Crystal record: Ta2NbMoC4 (Cm)

The starting structure is that of TaC (Fm-3m), with 1/4 of the Ta replaced by Mo and 1/4 of the Ta replaced by Nb in one ordered arrangement.

Structure relaxed by PBE in the program GPAW. Relaxed separately: the machine-learned potential PET-OMAD-S.

Computing times, on virtual CPUs of a shared server
Method | k-points | One run
PBE (GPAW) | 12×12×7 | 5.6 min on 8 CPUs
PET-OMAD-S | n/a | under 1 s on 1 CPU
One run is the wall time to compute the 8-atom cell from scratch, at fixed geometry with those k-points, plus any analysis of its bands, orbitals and charges, which differs between methods.

The density of states is a broadened average over interpolated bands, and can be 20% or more from the value at the Fermi level itself. The formation energy's elemental references include diamond-cubic C.

data_Ta2NbMoC4
_symmetry_space_group_name_H-M 'Cm'
_symmetry_Int_Tables_number 8
_cell_length_a 10.399
_cell_length_b 3.143
_cell_length_c 5.489
_cell_angle_alpha 90
_cell_angle_beta 100.11
_cell_angle_gamma 90
loop_
_atom_site_label
_atom_site_fract_x
_atom_site_fract_y
_atom_site_fract_z
C1 0.8748 0 0.624
C2 0.3752 0 0.1261
C3 0.1245 0 0.3695
C4 0.6248 0 0.8808
Nb1 0.2411 0 0.7429
Mo1 0.5088 0 0.5063
Ta1 0.9995 0 0.9954
Ta2 0.7513 0 0.255

Property | Method and value
Formation energy (eV/atom) | PBE gives −0.478, PET-OMAD-S gives −0.484
Volume per atom (Å³) | PBE gives 11.04, PET-OMAD-S gives 10.80
Bulk modulus (GPa) | PET-OMAD-S gives 301
Density of states at E_F (states/eV per atom) | PBE gives 0.30

It has no band gap in PBE, and the states at the Fermi level are mainly Mo d and Ta d.

At 0 K, PET-OMAD-S finds it unstable, with imaginary vibration in a supercell of 64 atoms (down to 184i cm⁻¹).